Relaxed structures: TiMoAlC

Biaxial strain was applied to TiMoAlC in the (0001) plane. Positive strain is tensile. The atoms and the rest of the lattice relaxed, so that the only stress is the imposed one.

TiMoAlC (P-3m1), +1% biaxial strain in the (0001) plane, relaxed in PBEsol:
{"group": "P-3m1", "cell": {"a": 3.051, "c": 13.357}, "sites": [["Al", "2d", "1/3", "2/3", 0.2461], ["C", "1a", 0, 0, 0], ["C", "1b", 0, 0, 0.5], ["Mo", "2d", "1/3", "2/3", 0.9136], ["Ti", "2d", "1/3", "2/3", 0.5852]]}

TiMoAlC (P-3m1), +2% biaxial strain in the (0001) plane, relaxed in PBEsol:
{"group": "P-3m1", "cell": {"a": 3.081, "c": 13.27}, "sites": [["Al", "2d", "1/3", "2/3", 0.2458], ["C", "1a", 0, 0, 0], ["C", "1b", 0, 0, 0.5], ["Mo", "2d", "1/3", "2/3", 0.9141], ["Ti", "2d", "1/3", "2/3", 0.5851]]}

TiMoAlC (P-3m1), +3% biaxial strain in the (0001) plane, relaxed in PBEsol:
{"group": "P-3m1", "cell": {"a": 3.111, "c": 13.184}, "sites": [["Al", "2d", "1/3", "2/3", 0.2456], ["C", "1a", 0, 0, 0], ["C", "1b", 0, 0, 0.5], ["Mo", "2d", "1/3", "2/3", 0.9146], ["Ti", "2d", "1/3", "2/3", 0.5851]]}

TiMoAlC (P-3m1), +3% biaxial strain in the (0001) plane, other dimensions held, relaxed in PBEsol:
{"group": "P-3m1", "cell": {"a": 3.111, "c": 13.446}, "sites": [["Al", "2d", "1/3", "2/3", 0.2446], ["C", "1a", 0, 0, 0], ["C", "1b", 0, 0, 0.5], ["Mo", "2d", "1/3", "2/3", 0.9155], ["Ti", "2d", "1/3", "2/3", 0.5841]]}
